Relaxed structures: C10H10Br2O2

Hydrostatic pressure was applied to C10H10Br2O2. The atoms and the lattice relaxed at each pressure.

C10H10Br2O2 (Cc), relaxed in HSE06+D3 (VASP):
{"group": "Cc", "cell": {"a": 5.387, "b": 18.056, "c": 11.39, "beta": 101.21}, "sites": [["Br", "4a", 0.0465, 0.1461, 0.9673], ["Br", "4a", 0.2783, 0.4779, 0.6532], ["C", "4a", 0.0024, 0.3998, 0.2155], ["C", "4a", 0.0146, 0.2306, 0.2803], ["C", "4a", 0.0207, 0.4037, 0.854], ["C", "4a", 0.0594, 0.4789, 0.2425], ["C", "4a", 0.1354, 0.2303, 0.625], ["C", "4a", 0.2462, 0.1023, 0.868], ["C", "4a", 0.2781, 0.2207, 0.754], ["C", "4a", 0.2904, 0.0218, 0.8901], ["C", "4a", 0.3347, 0.1405, 0.7838], ["C", "4a", 0.4648, 0.0173, 0.3244], ["H", "4a", 0.079, 0.2882, 0.6101], ["H", "4a", 0.1141, 0.2369, 0.3726], ["H", "4a", 0.145, 0.2439, 0.2213], ["H", "4a", 0.1528, 0.2389, 0.8129], ["H", "4a", 0.2186, 0.3976, 0.8985], ["H", "4a", 0.2553, 0.2155, 0.562], ["H", "4a", 0.4025, 0.1167, 0.414], ["H", "4a", 0.4597, 0.3274, 0.7667], ["H", "4a", 0.4649, 0.3036, 0.1064], ["H", "4a", 0.4907, 0.1296, 0.2724], ["O", "4a", 0.0951, 0.3678, 0.1404], ["O", "4a", 0.1842, 0.0118, 0.4587]]}

C10H10Br2O2 (Cc), relaxed in rVV10 (our DFT code):
{"group": "Cc", "cell": {"a": 5.284, "b": 17.956, "c": 11.211, "beta": 102.73}, "sites": [["Br", "4a", 0.0367, 0.1467, 0.9715], ["Br", "4a", 0.2856, 0.4764, 0.6502], ["C", "4a", 0.0048, 0.3993, 0.2155], ["C", "4a", 0.0218, 0.2281, 0.2806], ["C", "4a", 0.0251, 0.4011, 0.855], ["C", "4a", 0.0624, 0.4792, 0.2431], ["C", "4a", 0.1244, 0.2324, 0.6215], ["C", "4a", 0.2442, 0.1019, 0.8701], ["C", "4a", 0.2766, 0.2227, 0.7548], ["C", "4a", 0.2878, 0.0204, 0.8925], ["C", "4a", 0.3348, 0.1413, 0.7853], ["C", "4a", 0.4666, 0.0186, 0.3261], ["H", "4a", 0.0672, 0.2911, 0.6058], ["H", "4a", 0.1327, 0.2348, 0.3747], ["H", "4a", 0.1486, 0.2417, 0.2183], ["H", "4a", 0.1515, 0.2416, 0.8151], ["H", "4a", 0.2309, 0.3948, 0.9008], ["H", "4a", 0.2468, 0.217, 0.5581], ["H", "4a", 0.407, 0.1201, 0.4161], ["H", "4a", 0.4481, 0.3018, 0.1014], ["H", "4a", 0.4643, 0.3306, 0.7673], ["H", "4a", 0.4905, 0.1319, 0.2704], ["O", "4a", 0.0973, 0.3664, 0.1386], ["O", "4a", 0.1777, 0.0142, 0.4612]]}

C10H10Br2O2 (Cc), relaxed in r2SCAN+D3(BJ) (our DFT code):
{"group": "Cc", "cell": {"a": 5.312, "b": 17.931, "c": 11.256, "beta": 102.36}, "sites": [["Br", "4a", 0.0388, 0.146, 0.9687], ["Br", "4a", 0.2811, 0.4773, 0.6524], ["C", "4a", 0.0029, 0.3993, 0.2159], ["C", "4a", 0.0194, 0.2293, 0.2805], ["C", "4a", 0.023, 0.402, 0.8546], ["C", "4a", 0.0604, 0.4789, 0.2434], ["C", "4a", 0.13, 0.2317, 0.6225], ["C", "4a", 0.244, 0.102, 0.8691], ["C", "4a", 0.2768, 0.222, 0.7545], ["C", "4a", 0.2887, 0.0208, 0.8918], ["C", "4a", 0.3337, 0.1411, 0.7849], ["C", "4a", 0.4656, 0.0182, 0.3257], ["H", "4a", 0.0766, 0.2902, 0.6067], ["H", "4a", 0.1253, 0.2356, 0.3739], ["H", "4a", 0.147, 0.2434, 0.22], ["H", "4a", 0.1519, 0.2409, 0.8138], ["H", "4a", 0.2256, 0.3959, 0.8998], ["H", "4a", 0.252, 0.2158, 0.5605], ["H", "4a", 0.4051, 0.1189, 0.4149], ["H", "4a", 0.4546, 0.3017, 0.1026], ["H", "4a", 0.4633, 0.329, 0.7662], ["H", "4a", 0.4907, 0.1308, 0.2711], ["O", "4a", 0.0946, 0.3669, 0.1402], ["O", "4a", 0.1821, 0.0133, 0.4605]]}

C10H10Br2O2 (Cc), relaxed in LDA (CP2K):
{"group": "Cc", "cell": {"a": 5.157, "b": 17.528, "c": 10.928, "beta": 102.5}, "sites": [["Br", "4a", 0.0072, 0.1528, 0.966], ["Br", "4a", 0.3006, 0.4921, 0.645], ["C", "4a", 0.0008, 0.3856, 0.2119], ["C", "4a", 0.0251, 0.2146, 0.2817], ["C", "4a", 0.0436, 0.4122, 0.8524], ["C", "4a", 0.0695, 0.4657, 0.2394], ["C", "4a", 0.1084, 0.2476, 0.629], ["C", "4a", 0.2344, 0.1113, 0.8681], ["C", "4a", 0.2757, 0.2365, 0.7609], ["C", "4a", 0.2872, 0.0293, 0.8895], ["C", "4a", 0.3331, 0.1539, 0.7864], ["C", "4a", 0.4753, 0.0075, 0.3233], ["H", "4a", 0.0503, 0.3079, 0.6145], ["H", "4a", 0.1403, 0.2179, 0.3787], ["H", "4a", 0.1546, 0.2317, 0.2189], ["H", "4a", 0.1567, 0.2549, 0.8281], ["H", "4a", 0.224, 0.2318, 0.5595], ["H", "4a", 0.2606, 0.4065, 0.8859], ["H", "4a", 0.4259, 0.2871, 0.1115], ["H", "4a", 0.4466, 0.1089, 0.4258], ["H", "4a", 0.4694, 0.3455, 0.762], ["H", "4a", 0.486, 0.1234, 0.2675], ["O", "4a", 0.0786, 0.3515, 0.1286], ["O", "4a", 0.1795, 0.0078, 0.4596]]}

C10H10Br2O2 (Cc), at 2 GPa, relaxed in HSE06+D3 (VASP):
{"group": "Cc", "cell": {"a": 5.122, "b": 17.549, "c": 10.849, "beta": 102.86}, "sites": [["Br", "4a", 0.1215, 0.2176, 0.1502], ["Br", "4a", 0.1766, 0.3933, 0.4766], ["C", "4a", 0.0048, 0.0169, 0.2808], ["C", "4a", 0.0823, 0.358, 0.8584], ["C", "4a", 0.1128, 0.2768, 0.8283], ["C", "4a", 0.2029, 0.1145, 0.7853], ["C", "4a", 0.2293, 0.0323, 0.7524], ["C", "4a", 0.2456, 0.0231, 0.6146], ["C", "4a", 0.3591, 0.2365, 0.8947], ["C", "4a", 0.3779, 0.1534, 0.8731], ["C", "4a", 0.4334, 0.2625, 0.2435], ["C", "4a", 0.4613, 0.3439, 0.2168], ["H", "4a", 0.0302, 0.3911, 0.7714], ["H", "4a", 0.0538, 0.0767, 0.2725], ["H", "4a", 0.0601, 0.0422, 0.5529], ["H", "4a", 0.265, 0.3796, 0.9184], ["H", "4a", 0.2739, 0.0371, 0.0954], ["H", "4a", 0.3162, 0.4951, 0.7149], ["H", "4a", 0.4109, 0.0552, 0.5926], ["H", "4a", 0.4173, 0.0126, 0.8121], ["H", "4a", 0.421, 0.1361, 0.4086], ["H", "4a", 0.4775, 0.4927, 0.8759], ["O", "4a", 0.043, 0.2288, 0.4617], ["O", "4a", 0.2846, 0.3772, 0.143]]}

C10H10Br2O2 (Cc), at 2 GPa, relaxed in rVV10 (our DFT code):
{"group": "Cc", "cell": {"a": 5.125, "b": 17.563, "c": 10.545, "beta": 101.27}, "sites": [["Br", "4a", 0.1192, 0.2157, 0.1493], ["Br", "4a", 0.1805, 0.3916, 0.4804], ["C", "4a", 0.0783, 0.3611, 0.8594], ["C", "4a", 0.113, 0.2792, 0.8301], ["C", "4a", 0.2028, 0.1157, 0.7871], ["C", "4a", 0.2294, 0.0328, 0.7537], ["C", "4a", 0.2571, 0.0237, 0.6117], ["C", "4a", 0.3605, 0.2394, 0.8966], ["C", "4a", 0.3777, 0.1557, 0.8749], ["C", "4a", 0.4347, 0.2611, 0.2449], ["C", "4a", 0.4615, 0.3429, 0.2181], ["C", "4a", 0.4974, 0.4834, 0.7794], ["H", "4a", 0.0325, 0.3939, 0.7691], ["H", "4a", 0.0507, 0.0768, 0.2747], ["H", "4a", 0.0837, 0.0484, 0.548], ["H", "4a", 0.2564, 0.3836, 0.9219], ["H", "4a", 0.2661, 0.0372, 0.0891], ["H", "4a", 0.3169, 0.4943, 0.707], ["H", "4a", 0.4101, 0.1329, 0.4094], ["H", "4a", 0.4127, 0.0121, 0.816], ["H", "4a", 0.4364, 0.0514, 0.5923], ["H", "4a", 0.4523, 0.4944, 0.8748], ["O", "4a", 0.0458, 0.225, 0.4626], ["O", "4a", 0.285, 0.3769, 0.1435]]}

C10H10Br2O2 (Cc), at 2 GPa, relaxed in r2SCAN+D3(BJ) (our DFT code):
{"group": "Cc", "cell": {"a": 5.117, "b": 17.487, "c": 10.548, "beta": 101.39}, "sites": [["Br", "4a", 0.1231, 0.2165, 0.1505], ["Br", "4a", 0.1769, 0.3908, 0.4792], ["C", "4a", 0.079, 0.3608, 0.8586], ["C", "4a", 0.1127, 0.279, 0.8295], ["C", "4a", 0.2038, 0.1157, 0.7867], ["C", "4a", 0.2299, 0.0329, 0.7537], ["C", "4a", 0.2547, 0.0236, 0.6124], ["C", "4a", 0.3591, 0.2393, 0.8961], ["C", "4a", 0.3772, 0.1556, 0.8745], ["C", "4a", 0.4354, 0.2613, 0.2447], ["C", "4a", 0.463, 0.343, 0.2179], ["C", "4a", 0.499, 0.4841, 0.7801], ["H", "4a", 0.0302, 0.3933, 0.7689], ["H", "4a", 0.0509, 0.0761, 0.2748], ["H", "4a", 0.0829, 0.0491, 0.5498], ["H", "4a", 0.2576, 0.3832, 0.9195], ["H", "4a", 0.259, 0.0372, 0.0898], ["H", "4a", 0.3185, 0.4953, 0.7089], ["H", "4a", 0.4128, 0.0124, 0.8154], ["H", "4a", 0.4138, 0.1333, 0.4094], ["H", "4a", 0.4341, 0.0502, 0.5926], ["H", "4a", 0.457, 0.4951, 0.8752], ["O", "4a", 0.0417, 0.2254, 0.462], ["O", "4a", 0.2883, 0.3768, 0.144]]}

C10H10Br2O2 (Cc), at 2 GPa, relaxed in LDA (CP2K):
{"group": "Cc", "cell": {"a": 5.07, "b": 17.179, "c": 10.21, "beta": 101.12}, "sites": [["Br", "4a", 0.1062, 0.227, 0.1423], ["Br", "4a", 0.1967, 0.392, 0.4757], ["C", "4a", 0.0599, 0.3552, 0.8529], ["C", "4a", 0.1018, 0.273, 0.8252], ["C", "4a", 0.2023, 0.1078, 0.7903], ["C", "4a", 0.2328, 0.0236, 0.7629], ["C", "4a", 0.2818, 0.0132, 0.6217], ["C", "4a", 0.3552, 0.2358, 0.8922], ["C", "4a", 0.3799, 0.1515, 0.8739], ["C", "4a", 0.4259, 0.2702, 0.2401], ["C", "4a", 0.4631, 0.3523, 0.2144], ["C", "4a", 0.4946, 0.4746, 0.7823], ["H", "4a", 0.0145, 0.3885, 0.759], ["H", "4a", 0.0449, 0.0875, 0.2774], ["H", "4a", 0.1114, 0.0369, 0.5502], ["H", "4a", 0.2362, 0.3791, 0.9196], ["H", "4a", 0.2987, 0.0491, 0.0999], ["H", "4a", 0.3182, 0.4866, 0.7044], ["H", "4a", 0.3853, 0.1396, 0.4024], ["H", "4a", 0.4118, 0.0036, 0.834], ["H", "4a", 0.4365, 0.4852, 0.8787], ["H", "4a", 0.4654, 0.0429, 0.606], ["O", "4a", 0.0387, 0.2255, 0.4566], ["O", "4a", 0.299, 0.388, 0.1321]]}
